Hexagonal SnMo3S2Se6 from first principles

This crystal was derived from WMo3S2Se6 (P-6m2; itself made from MoSe2 by substitution) by replacing W by Sn.

We optimised the atoms and lattice with plane-wave r2SCAN+D3(BJ) in VASP, keeping the symmetry. We then ran the hybrid HSE06+D3(BJ) (VASP) on the result.

Computing times, on virtual CPUs of a shared AMD EPYC server
Method | k-points | One run
r2SCAN+D3(BJ) (VASP) | 11×11×1 | not given
r2SCAN+D3(BJ) (GPAW) | 11×11×1 | 3.5 min on 8 CPUs
r2SCAN+rVV10 (VASP) | 11×11×1 | not given
HSE06+D3(BJ) (VASP) | 10×10×1 | not given
HSEsol (VASP) | 6×6×1 | not given
One run is the wall time to compute the 12-atom cell from scratch, at fixed geometry with those k-points, plus any analysis of its bands, orbitals and charges, which differs between methods. HSE06+D3(BJ) (VASP) takes its exact exchange from every second k-point along each axis.

The formation energy's elemental references include the S8 molecule. HSE06+D3(BJ) tends to make a metal's bands too wide and its moments too large, so a GGA is often nearer to measurement. The density of states is a broadened average over interpolated bands, and can be 20% or more from the value at the Fermi level itself.

The crystal is hexagonal (P-6m2). Its primitive cell in extended XYZ format, in Å:
12
Lattice="3.34 0 0 -1.67 2.8926 0 0 0 25.9676" pbc="T T T"
S 1.67 0.964 17.991
S 1.67 0.964 7.976
Se 0 1.928 1.645
Se 1.67 0.964 21.136
Se 0 1.928 24.323
Se 0 1.928 14.881
Se 0 1.928 11.086
Se 1.67 0.964 4.832
Mo 1.67 0.964 0
Mo 0 1.928 19.479
Mo 0 1.928 6.489
Sn 1.67 0.964 12.984

Formation energy (eV/atom): r2SCAN+D3(BJ) gives −0.569
Volume per atom (Å³): r2SCAN+D3(BJ) gives 20.91
Density of states within 0.4 eV of E_F (states/eV per atom): r2SCAN+D3(BJ) gives 0.19, HSE06+D3(BJ) gives 0.13

It has no band gap in r2SCAN+D3(BJ), and the states at the Fermi level are mainly Se p. It has none in HSE06+D3(BJ) either. The tight-binding model GFN1-xTB disagrees on the volume per atom, giving 19.25 Å³.